Relaxed structures: PtNi3GeSi3

Biaxial strain was applied to PtNi3GeSi3 in the (010) plane. Positive strain is tensile. Indices refer to the conventional cell of the ordered crystal (Pm). The atoms and the rest of the lattice relaxed, so that the only stress is the imposed one.

PtNi3GeSi3 (Pm), +1.5% biaxial strain in the (010) plane, relaxed in PBEsol (VASP):
{"group": "Pm", "cell": {"a": 5.346, "b": 3.366, "c": 5.817, "beta": 90.36}, "sites": [["Ge", "1a", 0.1953, 0, 0.5658], ["Ni", "1a", 0.5152, 0, 0.3018], ["Ni", "1a", 0.9994, 0, 0.1941], ["Ni", "1b", 0.5018, 0.5, 0.6904], ["Pt", "1b", 0.9886, 0.5, 0.8204], ["Si", "1a", 0.668, 0, 0.9283], ["Si", "1b", 0.3235, 0.5, 0.0902], ["Si", "1b", 0.8081, 0.5, 0.409]]}

PtNi3GeSi3 (Pm), +3% biaxial strain in the (010) plane, relaxed in PBEsol (VASP):
{"group": "Pm", "cell": {"a": 5.425, "b": 3.286, "c": 5.903, "beta": 90.36}, "sites": [["Ge", "1a", 0.1967, 0, 0.5611], ["Ni", "1a", 0.5152, 0, 0.3015], ["Ni", "1a", 0.9977, 0, 0.1949], ["Ni", "1b", 0.5035, 0.5, 0.6909], ["Pt", "1b", 0.9886, 0.5, 0.8199], ["Si", "1a", 0.6684, 0, 0.9324], ["Si", "1b", 0.3219, 0.5, 0.0849], ["Si", "1b", 0.8081, 0.5, 0.4145]]}

PtNi3GeSi3 (Pm), +4.5% biaxial strain in the (010) plane, relaxed in PBEsol (VASP):
{"group": "Pm", "cell": {"a": 5.504, "b": 3.196, "c": 5.989, "beta": 90.36}, "sites": [["Ge", "1a", 0.1988, 0, 0.5564], ["Ni", "1a", 0.516, 0, 0.301], ["Ni", "1a", 0.9957, 0, 0.1957], ["Ni", "1b", 0.5056, 0.5, 0.6909], ["Pt", "1b", 0.9879, 0.5, 0.8194], ["Si", "1a", 0.6682, 0, 0.9362], ["Si", "1b", 0.3191, 0.5, 0.0807], ["Si", "1b", 0.8086, 0.5, 0.4198]]}

PtNi3GeSi3 (Pm), +4.5% biaxial strain in the (010) plane, other dimensions held, relaxed in PBEsol (VASP):
{"group": "Pm", "cell": {"a": 5.504, "b": 3.433, "c": 5.989, "beta": 90.36}, "sites": [["Ge", "1a", 0.1981, 0, 0.5662], ["Ni", "1a", 0.5107, 0, 0.2956], ["Ni", "1a", 0.9941, 0, 0.1981], ["Ni", "1b", 0.5066, 0.5, 0.6947], ["Pt", "1b", 0.9915, 0.5, 0.8192], ["Si", "1a", 0.6754, 0, 0.9289], ["Si", "1b", 0.3202, 0.5, 0.0861], ["Si", "1b", 0.8036, 0.5, 0.4112]]}
